Relaxed structures: BaSe

Films of BaSe with (001) faces were cut to different thicknesses. Each has the bulk's composition, and bare surfaces. The in-plane lattice was held at the bulk's, and all atoms relaxed.

BaSe (Fm-3m), relaxed in r2SCAN+D3(BJ) (GPAW):
{"group": "Fm-3m", "cell": {"a": 6.623}, "sites": [["Ba", "4a", 0, 0, 0], ["Se", "4b", 0, 0, 0.5]]}

The (001) surface of BaSe (Fm-3m), 6.7 Å film, relaxed in r2SCAN (VASP):
4
Lattice="4.6988 0 0 0 4.6988 0 0 0 16.3355" pbc="T T F"
Se 0 0 6.549
Ba 2.349 2.349 6.576
Ba 0 0 9.76
Se 2.349 2.349 9.786

The (001) surface of BaSe (Fm-3m), 6.7 Å film, relaxed in PBE (GPAW):
4
Lattice="4.7172 0 0 0 4.7172 0 0 0 16.3355" pbc="T T F"
Se 0 0 6.536
Ba 2.359 2.359 6.581
Ba 0 0 9.755
Se 2.359 2.359 9.799

The (001) surface of BaSe (Fm-3m), 6.7 Å film, relaxed in r2SCAN+D3(BJ) (GPAW):
4
Lattice="4.6834 0 0 0 4.6834 0 0 0 16.3355" pbc="T T F"
Se 0 0 6.544
Ba 2.342 2.342 6.572
Ba 0 0 9.764
Se 2.342 2.342 9.791

The (001) surface of BaSe (Fm-3m), 10.0 Å film, relaxed in r2SCAN (VASP):
6
Lattice="4.6988 0 0 0 4.6988 0 0 0 19.6711" pbc="T T F"
Se 0 0 6.54
Ba 2.349 2.349 6.578
Ba 0 0 9.836
Se 2.349 2.349 9.836
Se 0 0 13.131
Ba 2.349 2.349 13.093

The (001) surface of BaSe (Fm-3m), 10.0 Å film, relaxed in PBE (GPAW):
6
Lattice="4.7172 0 0 0 4.7172 0 0 0 19.6711" pbc="T T F"
Se 0 0 6.523
Ba 2.359 2.359 6.573
Ba 0 0 9.836
Se 2.359 2.359 9.836
Se 0 0 13.148
Ba 2.359 2.359 13.098

The (001) surface of BaSe (Fm-3m), 10.0 Å film, relaxed in r2SCAN+D3(BJ) (GPAW):
6
Lattice="4.6834 0 0 0 4.6834 0 0 0 19.6711" pbc="T T F"
Se 0 0 6.538
Ba 2.342 2.342 6.576
Ba 0 0 9.836
Se 2.342 2.342 9.836
Se 0 0 13.133
Ba 2.342 2.342 13.095

The (001) surface of BaSe (Fm-3m), 13.3 Å film, relaxed in r2SCAN (VASP):
8
Lattice="4.6988 0 0 0 4.6988 0 0 0 23.0066" pbc="T T F"
Se 0 0 6.55
Ba 2.349 2.349 6.581
Ba 0 0 9.833
Se 2.349 2.349 9.83
Se 0 0 13.177
Ba 2.349 2.349 13.174
Ba 0 0 16.425
Se 2.349 2.349 16.457

The (001) surface of BaSe (Fm-3m), 13.3 Å film, relaxed in PBE (GPAW):
8
Lattice="4.7172 0 0 0 4.7172 0 0 0 23.0066" pbc="T T F"
Se 0 0 6.525
Ba 2.359 2.359 6.571
Ba 0 0 9.822
Se 2.359 2.359 9.824
Se 0 0 13.182
Ba 2.359 2.359 13.185
Ba 0 0 16.436
Se 2.359 2.359 16.481

The (001) surface of BaSe (Fm-3m), 13.3 Å film, relaxed in r2SCAN+D3(BJ) (GPAW):
8
Lattice="4.6834 0 0 0 4.6834 0 0 0 23.0066" pbc="T T F"
Se 0 0 6.555
Ba 2.342 2.342 6.587
Ba 0 0 9.839
Se 2.342 2.342 9.837
Se 0 0 13.17
Ba 2.342 2.342 13.168
Ba 0 0 16.419
Se 2.342 2.342 16.451

The (001) surface of BaSe (Fm-3m), 16.7 Å film, relaxed in r2SCAN (VASP):
10
Lattice="4.6988 0 0 0 4.6988 0 0 0 26.3422" pbc="T T F"
Se 0 0 6.556
Ba 2.349 2.349 6.59
Ba 0 0 9.839
Se 2.349 2.349 9.84
Se 0 0 13.171
Ba 2.349 2.349 13.171
Ba 0 0 16.503
Se 2.349 2.349 16.502
Se 0 0 19.787
Ba 2.349 2.349 19.752

The (001) surface of BaSe (Fm-3m), 16.7 Å film, relaxed in PBE (GPAW):
10
Lattice="4.7172 0 0 0 4.7172 0 0 0 26.3422" pbc="T T F"
Se 0 0 6.522
Ba 2.359 2.359 6.57
Ba 0 0 9.821
Se 2.359 2.359 9.826
Se 0 0 13.171
Ba 2.359 2.359 13.171
Ba 0 0 16.521
Se 2.359 2.359 16.516
Se 0 0 19.82
Ba 2.359 2.359 19.773

The (001) surface of BaSe (Fm-3m), 16.7 Å film, relaxed in r2SCAN+D3(BJ) (GPAW):
10
Lattice="4.6834 0 0 0 4.6834 0 0 0 26.3422" pbc="T T F"
Se 0 0 6.558
Ba 2.342 2.342 6.594
Ba 0 0 9.846
Se 2.342 2.342 9.848
Se 0 0 13.171
Ba 2.342 2.342 13.171
Ba 0 0 16.496
Se 2.342 2.342 16.494
Ba 2.342 2.342 19.748
Se 0 0 19.784
